Relaxed structures: Be5Zn5S8Te2

In Be5Zn5S8Te2, one Zn atom in 10 (site 3 of 5) was replaced by Cu or Au. All runs used one cell of 40 atoms, in which the atoms and the lattice relaxed.

Be5Zn5S8Te2 (Cm), relaxed in r2SCAN:
{"group": "Cm", "cell": {"a": 26.747, "b": 3.723, "c": 7.502, "beta": 98.06}, "sites": [["Be", "2a", 0.0046, 0.5, 0.748], ["Be", "2a", 0.0051, 0.5, 0.2568], ["Be", "2a", 0.0946, 0, 0.5475], ["Be", "2a", 0.1841, 0.5, 0.8339], ["Be", "2a", 0.1843, 0.5, 0.3502], ["S", "2a", 0.0438, 0.5, 0.0215], ["S", "2a", 0.0502, 0.5, 0.5254], ["S", "2a", 0.1416, 0, 0.8039], ["S", "2a", 0.1416, 0, 0.3376], ["S", "2a", 0.3574, 0, 0.4256], ["S", "2a", 0.3587, 0, 0.9325], ["S", "2a", 0.4621, 0.5, 0.7277], ["S", "2a", 0.4629, 0.5, 0.2349], ["Te", "2a", 0.2375, 0.5, 0.1184], ["Te", "2a", 0.2423, 0.5, 0.6215], ["Zn", "2a", 0.0952, 0, 0.0474], ["Zn", "2a", 0.3048, 0, 0.1511], ["Zn", "2a", 0.3083, 0, 0.6555], ["Zn", "2a", 0.4096, 0.5, 0.4533], ["Zn", "2a", 0.4114, 0.5, 0.9572]]}

Be5Zn5S8Te2 (Cm), relaxed in PBEsol:
{"group": "Cm", "cell": {"a": 26.554, "b": 3.698, "c": 7.448, "beta": 98.06}, "sites": [["Be", "2a", 0.0047, 0.5, 0.7479], ["Be", "2a", 0.0052, 0.5, 0.2571], ["Be", "2a", 0.0945, 0, 0.5474], ["Be", "2a", 0.1839, 0.5, 0.8337], ["Be", "2a", 0.184, 0.5, 0.3502], ["S", "2a", 0.0436, 0.5, 0.0214], ["S", "2a", 0.0503, 0.5, 0.5255], ["S", "2a", 0.1416, 0, 0.8035], ["S", "2a", 0.1416, 0, 0.338], ["S", "2a", 0.3574, 0, 0.4253], ["S", "2a", 0.3587, 0, 0.9328], ["S", "2a", 0.4624, 0.5, 0.7278], ["S", "2a", 0.4633, 0.5, 0.2351], ["Te", "2a", 0.2372, 0.5, 0.1182], ["Te", "2a", 0.2422, 0.5, 0.6215], ["Zn", "2a", 0.0953, 0, 0.0475], ["Zn", "2a", 0.3047, 0, 0.1509], ["Zn", "2a", 0.3083, 0, 0.6557], ["Zn", "2a", 0.4097, 0.5, 0.4533], ["Zn", "2a", 0.4116, 0.5, 0.9574]]}

Be5Zn5S8Te2 (Cm), relaxed in r2SCAN+D4:
{"group": "Cm", "cell": {"a": 26.639, "b": 3.71, "c": 7.474, "beta": 98.06}, "sites": [["Be", "2a", 0.0047, 0.5, 0.748], ["Be", "2a", 0.0051, 0.5, 0.2569], ["Be", "2a", 0.0945, 0, 0.5475], ["Be", "2a", 0.1841, 0.5, 0.8338], ["Be", "2a", 0.1842, 0.5, 0.3503], ["S", "2a", 0.0437, 0.5, 0.0214], ["S", "2a", 0.0502, 0.5, 0.5254], ["S", "2a", 0.1415, 0, 0.8037], ["S", "2a", 0.1415, 0, 0.3378], ["S", "2a", 0.3574, 0, 0.4255], ["S", "2a", 0.3588, 0, 0.9327], ["S", "2a", 0.4622, 0.5, 0.7277], ["S", "2a", 0.4631, 0.5, 0.235], ["Te", "2a", 0.2374, 0.5, 0.1183], ["Te", "2a", 0.2423, 0.5, 0.6215], ["Zn", "2a", 0.0952, 0, 0.0474], ["Zn", "2a", 0.3047, 0, 0.151], ["Zn", "2a", 0.3083, 0, 0.6556], ["Zn", "2a", 0.4096, 0.5, 0.4533], ["Zn", "2a", 0.4115, 0.5, 0.9573]]}

Cu substituting for Zn (site 3 of 5) in Be5Zn5S8Te2 (Cm), 1 in 10, spin-polarized, relaxed in r2SCAN:
40
Lattice="0 7.2538 0 1.0529 0 -7.4439 -13.5559 -1.8134 -0.0191" pbc="T T T"
Zn -10.243 5.44 -7.156
Zn -10.181 1.813 -7.145
S -8.739 -0.01 -6.953
S -8.739 3.637 -6.953
Be -4.079 1.813 -6.21
Be -4.086 5.441 -6.212
S -2.972 -0.002 -5.988
S -2.974 3.628 -5.986
Be 0.69 1.783 -5.567
Be 0.691 5.47 -5.566
S -11.749 1.813 -5.427
S -11.749 5.441 -5.409
Zn -7.771 0.006 -4.877
Zn -7.77 3.621 -4.877
Te -5.896 1.813 -4.638
Te -5.902 5.441 -4.638
Be -1.956 -0.001 -4.074
Be -1.955 3.628 -4.074
S -0.797 1.813 -3.911
S -0.796 5.441 -3.91
Zn -10.627 1.813 -3.389
Cu -10.673 5.44 -3.401
S -9.256 -0.034 -3.181
S -9.256 3.661 -3.182
Be -4.599 1.813 -2.61
Be -4.603 5.441 -2.61
S -3.469 -0.001 -2.516
S -3.47 3.628 -2.518
Be 0.16 1.783 -1.906
Be 0.161 5.471 -1.906
S -12.288 1.813 -1.768
S -12.28 5.441 -1.79
Zn -8.194 0.008 -1.177
Zn -8.194 3.619 -1.177
Te -6.296 1.813 -0.883
Te -6.306 5.44 -0.886
Zn -2.506 -0.001 -0.354
Zn -2.514 3.628 -0.356
S -1.146 1.817 -0.16
S -1.145 5.437 -0.16

Cu substituting for Zn (site 3 of 5) in Be5Zn5S8Te2 (Cm), 1 in 10, spin-polarized, relaxed in PBEsol:
40
Lattice="0 7.1933 0 1.0456 0 -7.3903 -13.4733 -1.7982 -0.0207" pbc="T T T"
Zn -10.125 1.798 -7.096
Zn -10.188 5.395 -7.107
S -8.688 -0.011 -6.906
S -8.688 3.608 -6.906
Be -4.051 1.798 -6.164
Be -4.059 5.395 -6.166
S -2.952 -0.002 -5.942
S -2.955 3.598 -5.941
Be 0.68 1.771 -5.524
Be 0.681 5.423 -5.524
S -11.682 1.798 -5.388
S -11.678 5.395 -5.364
Zn -7.727 0.007 -4.842
Zn -7.726 3.589 -4.842
Te -5.854 1.798 -4.604
Te -5.863 5.396 -4.604
Be -1.943 -0.001 -4.045
Be -1.943 3.598 -4.045
S -0.79 1.798 -3.883
S -0.788 5.395 -3.882
Zn -10.562 1.798 -3.365
Cu -10.621 5.395 -3.379
S -9.21 -0.045 -3.159
S -9.21 3.642 -3.16
Be -4.565 1.798 -2.593
Be -4.572 5.395 -2.594
S -3.443 -0.001 -2.501
S -3.445 3.598 -2.503
Be 0.153 1.77 -1.896
Be 0.154 5.423 -1.895
S -12.218 1.798 -1.76
S -12.206 5.395 -1.786
Zn -8.144 0.011 -1.171
Zn -8.145 3.586 -1.171
Te -6.246 1.798 -0.878
Te -6.258 5.395 -0.88
Zn -2.494 -0.001 -0.352
Zn -2.502 3.597 -0.354
S -1.131 1.802 -0.157
S -1.13 5.391 -0.157

Cu substituting for Zn (site 3 of 5) in Be5Zn5S8Te2 (Cm), 1 in 10, spin-polarized, relaxed in r2SCAN+D4:
40
Lattice="0 7.2238 0 1.049 0 -7.4159 -13.507 -1.8059 -0.0193" pbc="T T T"
Zn -10.147 1.806 -7.119
Zn -10.209 5.418 -7.13
S -8.709 -0.01 -6.928
S -8.709 3.622 -6.928
Be -4.063 1.806 -6.185
Be -4.07 5.418 -6.187
S -2.96 -0.002 -5.964
S -2.962 3.614 -5.963
Be 0.686 1.777 -5.545
Be 0.687 5.447 -5.545
S -11.708 1.806 -5.406
S -11.707 5.418 -5.387
Zn -7.744 0.006 -4.86
Zn -7.743 3.606 -4.86
Te -5.874 1.805 -4.62
Te -5.881 5.418 -4.62
Be -1.947 -0.001 -4.059
Be -1.947 3.613 -4.059
S -0.793 1.805 -3.896
S -0.792 5.418 -3.896
Zn -10.59 1.806 -3.376
Cu -10.636 5.418 -3.388
S -9.224 -0.035 -3.168
S -9.223 3.647 -3.169
Be -4.58 1.806 -2.601
Be -4.585 5.418 -2.601
S -3.454 -0.001 -2.507
S -3.456 3.613 -2.509
Be 0.157 1.776 -1.9
Be 0.158 5.447 -1.9
S -12.245 1.806 -1.763
S -12.237 5.418 -1.786
Zn -8.164 0.009 -1.172
Zn -8.164 3.603 -1.172
Te -6.27 1.806 -0.88
Te -6.28 5.418 -0.883
Zn -2.499 -0.001 -0.353
Zn -2.507 3.613 -0.355
S -1.141 1.81 -0.159
S -1.139 5.414 -0.159

Au substituting for Zn (site 3 of 5) in Be5Zn5S8Te2 (Cm), 1 in 10, spin-polarized, relaxed in r2SCAN:
40
Lattice="-0.0005 7.278 0.0001 1.0529 -0.0001 -7.4705 -13.6455 -1.8183 -0.0319" pbc="T T T"
Zn -10.258 1.821 -7.181
Zn -10.301 5.461 -7.199
S -8.805 -0.006 -6.984
S -8.804 3.649 -6.983
Be -4.08 1.816 -6.226
Be -4.114 5.463 -6.23
S -2.983 -0.008 -6.006
S -3.002 3.648 -6
Be 0.647 1.812 -5.612
S -11.932 5.462 -5.568
Be 0.65 5.468 -5.611
S -11.839 1.821 -5.461
Zn -7.788 0.022 -4.923
Zn -7.779 3.618 -4.925
Te -5.901 1.815 -4.671
Te -5.943 5.463 -4.662
Be -1.974 -0.004 -4.089
Be -1.98 3.644 -4.09
S -0.818 1.825 -3.925
S -0.812 5.455 -3.923
Au -10.736 5.445 -3.467
Zn -10.718 1.82 -3.411
S -9.199 0.08 -3.174
S -9.19 3.553 -3.175
Be -4.626 1.816 -2.627
Be -4.643 5.463 -2.627
S -3.495 -0.004 -2.529
S -3.512 3.644 -2.542
Be 0.12 1.807 -1.903
Be 0.124 5.473 -1.902
S -12.377 1.821 -1.781
S -12.474 5.462 -1.734
Zn -8.207 0.028 -1.142
Zn -8.204 3.613 -1.139
Te -6.295 1.819 -0.868
Te -6.339 5.461 -0.883
Zn -2.525 -0.003 -0.361
Zn -2.586 3.643 -0.372
S -1.205 1.849 -0.172
S -1.198 5.43 -0.172

Au substituting for Zn (site 3 of 5) in Be5Zn5S8Te2 (Cm), 1 in 10, spin-polarized, relaxed in PBEsol:
40
Lattice="-0.0003 7.2201 0.0001 1.0466 -0.0002 -7.4167 -13.555 -1.8043 -0.0305" pbc="T T T"
Zn -10.193 1.806 -7.129
Zn -10.235 5.416 -7.144
S -8.748 -0.007 -6.937
S -8.746 3.619 -6.936
Be -4.045 1.801 -6.179
Be -4.083 5.42 -6.184
S -2.959 -0.009 -5.96
S -2.98 3.62 -5.953
Be 0.639 1.799 -5.567
Be 0.643 5.422 -5.566
S -11.849 5.417 -5.516
S -11.764 1.805 -5.421
Zn -7.736 0.025 -4.891
Zn -7.727 3.585 -4.892
Te -5.854 1.8 -4.638
Te -5.9 5.42 -4.629
Be -1.959 -0.004 -4.058
Be -1.966 3.615 -4.059
S -0.81 1.81 -3.897
S -0.803 5.411 -3.894
Zn -10.651 1.806 -3.386
Au -10.675 5.408 -3.424
S -9.145 0.073 -3.153
S -9.139 3.535 -3.154
Be -4.591 1.801 -2.61
Be -4.611 5.42 -2.609
S -3.468 -0.005 -2.514
S -3.487 3.615 -2.527
Be 0.113 1.796 -1.893
Be 0.118 5.425 -1.893
S -12.301 1.805 -1.77
S -12.393 5.418 -1.723
Zn -8.15 0.031 -1.134
Zn -8.149 3.58 -1.132
Te -6.241 1.804 -0.86
Te -6.29 5.417 -0.876
Zn -2.511 -0.004 -0.36
Zn -2.573 3.614 -0.37
S -1.189 1.834 -0.168
S -1.181 5.387 -0.168

Au substituting for Zn (site 3 of 5) in Be5Zn5S8Te2 (Cm), 1 in 10, spin-polarized, relaxed in r2SCAN+D4:
40
Lattice="-0.0007 7.2485 0.0001 1.0483 -0.0002 -7.4423 -13.5954 -1.8108 -0.0332" pbc="T T T"
Zn -10.224 1.814 -7.156
Zn -10.265 5.439 -7.175
S -8.775 -0.006 -6.959
S -8.774 3.634 -6.958
Be -4.063 1.808 -6.201
Be -4.098 5.441 -6.206
S -2.97 -0.008 -5.982
S -2.991 3.633 -5.976
Be 0.642 1.806 -5.59
Be 0.645 5.445 -5.589
S -11.891 5.44 -5.549
S -11.797 1.814 -5.441
Zn -7.761 0.022 -4.907
Zn -7.752 3.603 -4.909
Te -5.88 1.808 -4.654
Te -5.922 5.442 -4.645
Be -1.965 -0.004 -4.073
Be -1.972 3.63 -4.074
S -0.815 1.818 -3.911
S -0.809 5.433 -3.908
Au -10.694 5.421 -3.459
Zn -10.681 1.812 -3.399
S -9.165 0.08 -3.16
S -9.155 3.537 -3.161
Be -4.609 1.809 -2.619
Be -4.626 5.441 -2.618
S -3.48 -0.004 -2.521
S -3.499 3.63 -2.534
Be 0.118 1.801 -1.897
Be 0.121 5.451 -1.896
S -12.334 1.814 -1.777
S -12.429 5.44 -1.731
Zn -8.175 0.029 -1.135
Zn -8.172 3.598 -1.131
Te -6.268 1.811 -0.864
Te -6.313 5.439 -0.879
Zn -2.518 -0.003 -0.361
Zn -2.58 3.629 -0.372
S -1.2 1.842 -0.171
S -1.193 5.408 -0.171
